Relaxed structures: MgCd7Se6Te2

In MgCd7Se6Te2, one Se atom in 18 (site 2 of 3) was replaced by Cl or As. All runs used one cell of 48 atoms, in which the atoms and the lattice relaxed.

MgCd7Se6Te2 (C2), relaxed in PBEsol:
{"group": "C2", "cell": {"a": 13.781, "b": 6.169, "c": 12.301, "beta": 116.47}, "sites": [["Cd", "2a", 0, 0.2822, 0], ["Cd", "4c", 0.0042, 0.7396, 0.2633], ["Cd", "4c", 0.2495, 0.2437, 0.3782], ["Cd", "4c", 0.2497, 0.2556, 0.8604], ["Mg", "2b", 0, 0.2415, 0.5], ["Se", "4c", 0.1213, 0.4955, 0.6748], ["Se", "4c", 0.1247, 0.0028, 0.4426], ["Se", "4c", 0.1267, 0.5003, 0.1967], ["Te", "4c", 0.1234, 0.0006, 0.9344]]}

MgCd7Se6Te2 (C2), relaxed in r2SCAN+D3(BJ):
{"group": "C2", "cell": {"a": 13.815, "b": 6.181, "c": 12.333, "beta": 116.43}, "sites": [["Cd", "2b", 0, 0.2836, 0.5], ["Cd", "4c", 0.004, 0.7395, 0.7643], ["Cd", "4c", 0.2496, 0.2432, 0.8788], ["Cd", "4c", 0.2498, 0.2559, 0.3599], ["Mg", "2a", 0, 0.2417, 0], ["Se", "4c", 0.1207, 0.4937, 0.1733], ["Se", "4c", 0.1239, 0.0047, 0.9433], ["Se", "4c", 0.1267, 0.5001, 0.6975], ["Te", "4c", 0.1233, 0.0002, 0.4342]]}

MgCd7Se6Te2 (C2), relaxed in HSE06:
{"group": "C2", "cell": {"a": 13.906, "b": 6.225, "c": 12.436, "beta": 116.48}, "sites": [["Cd", "2b", 0, 0.2816, 0.5], ["Cd", "4c", 0.0041, 0.7398, 0.7637], ["Cd", "4c", 0.2496, 0.2551, 0.3601], ["Cd", "4c", 0.2498, 0.2443, 0.8787], ["Mg", "2a", 0, 0.2425, 0], ["Se", "4c", 0.121, 0.4941, 0.1741], ["Se", "4c", 0.124, 0.0046, 0.9428], ["Se", "4c", 0.1265, 0.5001, 0.6968], ["Te", "4c", 0.1235, 0, 0.4345]]}

Cl substituting for Se (site 2 of 3) in MgCd7Se6Te2 (C2), 1 in 18, relaxed in r2SCAN:
48
Lattice="6.9732 9.3499 0.0059 -6.9814 9.356 -0.0068 -5.5717 0.0019 11.1233" pbc="T T T"
Mg -0.008 1.51 0.009
Se -2.049 6.275 0.623
Se -2.044 12.491 0.634
Cl 5.031 9.446 0.661
Cd -4.142 7.774 1.336
Cd -4.162 13.954 1.33
Cd 2.654 11.005 1.395
Se 0.704 3.072 1.928
Se 0.72 9.295 1.934
Se 0.75 15.53 1.913
Cd -1.351 4.642 2.616
Cd -1.374 10.834 2.627
Cd -1.297 16.933 2.788
Se -3.481 15.585 3.344
Se -3.414 3.127 3.376
Se -3.453 9.352 3.366
Cd -5.466 4.71 4.013
Cd 1.475 7.825 4.024
Cd -5.477 10.954 3.985
Te -0.699 6.241 4.844
Te -7.675 9.389 4.82
Te -0.692 12.485 4.816
Cd -2.797 1.769 5.59
Cd -2.784 8.005 5.57
Cd -2.794 14.226 5.552
Te -4.868 6.24 6.305
Te 2.097 9.358 6.3
Te -4.88 12.473 6.279
Cd -0.069 4.7 7.127
Cd -7.047 7.832 7.103
Cd -0.077 10.958 7.104
Se -2.118 15.598 7.736
Se -2.125 3.132 7.774
Se -2.124 9.384 7.766
Cd -4.228 4.591 8.515
Cd -4.238 10.836 8.486
Cd -4.185 17.088 8.489
Se -6.318 3.058 9.206
Se -6.321 9.323 9.186
Se -6.276 15.563 9.194
Cd -1.474 7.633 9.63
Cd -8.415 10.877 9.777
Cd -1.411 14.013 9.761
Se -3.534 12.522 10.447
Se -3.555 6.256 10.512
Se -10.534 9.392 10.49
Mg -5.591 7.757 11.105
Mg -5.589 13.973 11.113

Cl substituting for Se (site 2 of 3) in MgCd7Se6Te2 (C2), 1 in 18, relaxed in PBEsol:
48
Lattice="6.9115 9.2733 0.0062 -6.9231 9.282 -0.0018 -5.5274 0.0061 11.03" pbc="T T T"
Mg -0.021 1.487 0.01
Se -2.049 6.212 0.622
Se -2.043 12.376 0.642
Cl 4.948 9.352 0.667
Cd -4.109 7.714 1.333
Cd -4.128 13.842 1.331
Cd 2.647 10.909 1.39
Se 0.695 3.056 1.92
Se 0.713 9.229 1.933
Se 0.737 15.416 1.911
Cd -1.345 4.606 2.602
Cd -1.365 10.745 2.621
Cd -1.298 16.805 2.773
Se -3.43 9.279 3.347
Se -3.461 15.46 3.328
Se -3.389 3.109 3.359
Cd -5.424 4.68 3.985
Cd 1.457 7.763 3.998
Cd -5.436 10.867 3.958
Te -0.697 6.193 4.805
Te -7.616 9.321 4.788
Te -0.69 12.391 4.779
Cd -2.775 1.756 5.545
Cd -2.762 7.937 5.525
Cd -2.774 14.11 5.509
Te 2.076 9.287 6.247
Te -4.843 12.377 6.227
Te -4.828 6.195 6.255
Cd -6.984 7.776 7.041
Cd -0.078 10.873 7.04
Cd -0.068 4.667 7.065
Se -2.106 3.112 7.704
Se -2.109 9.313 7.692
Se -2.099 15.478 7.667
Cd -4.186 4.563 8.441
Cd -4.202 10.753 8.408
Cd -4.149 16.953 8.415
Se -6.264 3.049 9.114
Se -6.272 9.264 9.1
Se -6.223 15.447 9.11
Cd -1.457 7.584 9.549
Cd -8.35 10.796 9.694
Cd -1.404 13.902 9.673
Se -3.512 6.201 10.424
Se -10.438 9.312 10.399
Se -3.493 12.409 10.355
Mg -5.549 7.695 11.015
Mg -5.545 13.855 11.024

Cl substituting for Se (site 2 of 3) in MgCd7Se6Te2 (C2), 1 in 18, relaxed in HSE06:
48
Lattice="6.9841 9.3688 0.0013 -6.9923 9.3749 -0.0018 -5.5881 0.0021 11.158" pbc="T T T"
Mg -0.003 1.516 0.009
Se -2.054 6.289 0.631
Se -2.051 12.517 0.641
Cl 5.058 9.478 0.661
Cd -4.153 7.795 1.341
Cd -4.168 13.992 1.339
Cd 2.617 11.063 1.416
Se 0.708 3.083 1.937
Se 0.716 9.317 1.947
Se 0.748 15.562 1.926
Cd -1.354 4.651 2.625
Cd -1.386 10.859 2.641
Cd -1.294 16.957 2.826
Se -3.425 3.14 3.399
Se -3.465 9.372 3.379
Se -3.485 15.614 3.367
Cd -5.485 4.719 4.037
Cd 1.474 7.837 4.036
Cd -5.491 10.975 4
Te -7.684 9.407 4.849
Te -0.696 12.506 4.836
Te -0.701 6.252 4.856
Cd -2.806 1.758 5.607
Cd -2.794 8.011 5.577
Cd -2.801 14.244 5.576
Te -4.882 6.254 6.325
Te 2.093 9.374 6.313
Te -4.89 12.492 6.299
Cd -0.07 4.7 7.135
Cd -7.062 7.843 7.134
Cd -0.077 10.977 7.127
Se -2.132 3.136 7.787
Se -2.134 9.401 7.775
Se -2.127 15.628 7.758
Cd -4.236 4.599 8.533
Cd -4.247 10.858 8.512
Cd -4.196 17.126 8.513
Se -6.33 3.068 9.23
Se -6.334 9.345 9.213
Se -6.292 15.591 9.211
Cd -1.491 7.629 9.617
Cd -8.43 10.906 9.807
Cd -1.413 14.047 9.792
Se -3.564 6.268 10.537
Se -10.551 9.412 10.52
Se -3.548 12.552 10.475
Mg -5.607 7.776 11.14
Mg -5.611 14.007 11.147

As substituting for Se (site 2 of 3) in MgCd7Se6Te2 (C2), 1 in 18, relaxed in r2SCAN:
48
Lattice="6.9533 9.3225 -0.0024 -6.9511 9.3209 -0.0112 -5.5547 -0.0088 11.0944" pbc="T T T"
Mg -0.004 7.712 0.006
Se -2.047 6.237 0.631
As 4.967 9.404 0.623
Se -2.043 12.471 0.624
Cd -4.159 7.715 1.332
Cd 2.873 10.757 1.288
Cd -4.141 13.965 1.346
Se 0.727 3.094 1.941
Se 0.696 9.296 1.924
Se 0.717 15.486 1.932
Cd -1.398 17.05 2.494
Cd -1.389 4.577 2.615
Cd -1.383 10.81 2.604
Se -3.459 9.323 3.349
Se -3.46 3.093 3.351
Se -3.43 15.536 3.371
Cd -5.485 4.675 3.989
Cd 1.477 7.805 3.969
Cd -5.505 10.897 3.979
Te -0.698 6.216 4.812
Te -7.661 9.29 4.796
Te -0.703 12.416 4.822
Cd -2.771 1.748 5.53
Cd -2.777 7.976 5.534
Cd -2.784 14.171 5.55
Te -4.86 6.22 6.261
Te 2.096 9.316 6.27
Te -4.868 12.413 6.271
Cd -0.079 4.7 7.101
Cd -7.041 7.793 7.103
Cd -0.085 10.885 7.112
Se -2.107 3.101 7.724
Se -2.109 9.293 7.743
Se -2.116 15.526 7.734
Cd -4.18 4.596 8.46
Cd -4.162 10.804 8.482
Cd -4.199 17.014 8.473
Se -6.262 3.082 9.146
Se -6.251 9.274 9.158
Se -6.283 15.497 9.155
Cd -8.331 10.833 9.735
Cd -1.42 13.917 9.754
Cd -1.404 7.764 9.865
Se -10.424 9.344 10.438
Se -3.522 6.228 10.457
Se -3.528 12.455 10.466
Mg -5.505 1.518 11.082
Mg -5.555 13.934 11.082

As substituting for Se (site 2 of 3) in MgCd7Se6Te2 (C2), 1 in 18, relaxed in PBEsol:
48
Lattice="6.893 9.2439 0.004 -6.8971 9.2469 -0.0096 -5.5052 -0.0022 11" pbc="T T T"
Mg -0.001 7.644 0.013
Se -2.044 6.174 0.632
As 4.909 9.314 0.624
Se -2.046 12.361 0.63
Cd -4.128 7.65 1.325
Cd 2.846 10.672 1.294
Cd -4.112 13.858 1.347
Se 0.719 3.078 1.939
Se 0.687 9.233 1.928
Se 0.703 15.37 1.941
Cd -1.39 16.924 2.497
Cd -1.384 4.539 2.604
Cd -1.383 10.724 2.595
Se -3.437 3.068 3.33
Se -3.441 9.249 3.323
Se -3.407 15.419 3.353
Cd 1.458 7.741 3.946
Cd -5.441 4.64 3.964
Cd -5.469 10.811 3.955
Te -0.696 6.168 4.774
Te -7.6 9.217 4.769
Te -0.703 12.318 4.787
Cd -2.745 1.732 5.485
Cd -2.759 7.91 5.483
Cd -2.762 14.058 5.507
Te -4.82 6.173 6.211
Te 2.077 9.243 6.221
Te -4.826 12.318 6.217
Cd -0.073 4.66 7.036
Cd -6.973 7.737 7.049
Cd -0.085 10.797 7.05
Se -2.086 3.078 7.656
Se -2.093 9.219 7.666
Se -2.095 15.403 7.669
Cd -4.14 4.562 8.385
Cd -4.119 10.726 8.404
Cd -4.162 16.877 8.397
Se -6.211 3.068 9.055
Se -6.194 9.217 9.076
Se -6.236 15.385 9.064
Cd -8.262 10.752 9.652
Cd -1.409 13.807 9.672
Cd -1.388 7.713 9.77
Se -10.325 9.261 10.344
Se -3.474 6.172 10.363
Se -3.488 12.348 10.382
Mg -5.456 1.506 10.989
Mg -5.512 13.829 10.992

As substituting for Se (site 2 of 3) in MgCd7Se6Te2 (C2), 1 in 18, relaxed in r2SCAN+D3(BJ):
48
Lattice="6.9131 9.2748 -0.0032 -6.9106 9.2729 -0.0089 -5.5249 -0.008 11.0253" pbc="T T T"
Mg -0.004 7.67 0.006
Se -2.034 6.207 0.626
As 4.943 9.365 0.618
Se -2.031 12.409 0.619
Cd -4.134 7.673 1.325
Cd 2.856 10.702 1.282
Cd -4.116 13.891 1.34
Se 0.722 3.079 1.927
Se 0.691 9.25 1.908
Se 0.712 15.406 1.918
Cd -1.391 16.957 2.474
Cd -1.382 4.553 2.597
Cd -1.375 10.756 2.586
Se -3.444 3.079 3.328
Se -3.439 9.275 3.327
Se -3.41 15.456 3.352
Cd 1.468 7.767 3.941
Cd -5.456 4.653 3.968
Cd -5.474 10.841 3.953
Te -0.694 6.186 4.78
Te -7.621 9.241 4.761
Te -0.702 12.352 4.794
Cd -2.756 1.743 5.494
Cd -2.758 7.942 5.503
Cd -2.771 14.099 5.519
Te -4.833 6.194 6.223
Te 2.084 9.269 6.23
Te -4.842 12.346 6.234
Cd -0.081 4.677 7.055
Cd -7.007 7.753 7.059
Cd -0.086 10.829 7.07
Se -2.097 3.086 7.676
Se -2.094 9.242 7.705
Se -2.108 15.446 7.69
Cd -4.159 4.574 8.407
Cd -4.139 10.746 8.433
Cd -4.18 16.928 8.425
Se -6.226 3.068 9.091
Se -6.216 9.225 9.102
Se -6.249 15.417 9.102
Cd -8.283 10.776 9.674
Cd -1.414 13.842 9.696
Cd -1.397 7.717 9.812
Se -3.506 6.198 10.393
Se -10.364 9.299 10.376
Se -3.511 12.392 10.405
Mg -5.469 1.513 11.011
Mg -5.526 13.86 11.013

As substituting for Se (site 2 of 3) in MgCd7Se6Te2 (C2), 1 in 18, relaxed in HSE06:
48
Lattice="6.9674 9.3588 -0.0037 -6.9636 9.356 -0.0119 -5.5658 -0.0105 11.0855" pbc="T T T"
Mg 0.049 1.538 -0.002
Mg -0.009 7.747 -0.003
Se -2.051 6.264 0.632
As 4.967 9.448 0.64
Se -2.046 12.515 0.625
Cd -4.161 7.755 1.339
Cd 2.862 10.823 1.281
Cd -4.152 14.01 1.344
Se 0.726 3.111 1.95
Se 0.698 9.332 1.918
Se 0.731 15.54 1.929
Cd -1.396 17.074 2.486
Cd -1.391 4.606 2.621
Cd -1.383 10.849 2.606
Se -3.462 3.11 3.35
Se -3.457 9.358 3.364
Se -3.443 15.591 3.367
Cd -5.494 4.684 3.991
Cd 1.477 7.835 3.964
Cd -5.508 10.937 3.976
Te -0.694 6.246 4.816
Te -7.68 9.334 4.762
Te -0.701 12.463 4.819
Cd -2.78 1.748 5.525
Cd -2.775 7.996 5.55
Cd -2.789 14.212 5.54
Te -4.869 6.246 6.255
Te 2.102 9.354 6.26
Te -4.879 12.462 6.266
Cd -0.077 4.714 7.097
Cd -7.057 7.816 7.071
Cd -0.075 10.925 7.103
Se -2.111 3.115 7.713
Se -2.12 15.59 7.714
Se -2.101 9.335 7.759
Cd -4.193 4.607 8.446
Cd -4.174 10.84 8.468
Cd -4.199 17.087 8.461
Se -6.275 3.093 9.139
Se -6.272 9.308 9.129
Se -6.287 15.562 9.148
Cd -8.35 10.874 9.724
Cd -1.416 13.981 9.737
Cd -1.414 7.762 9.862
Se -3.536 6.244 10.448
Se -10.445 9.381 10.434
Se -3.531 12.508 10.441
Mg -5.564 13.981 11.071
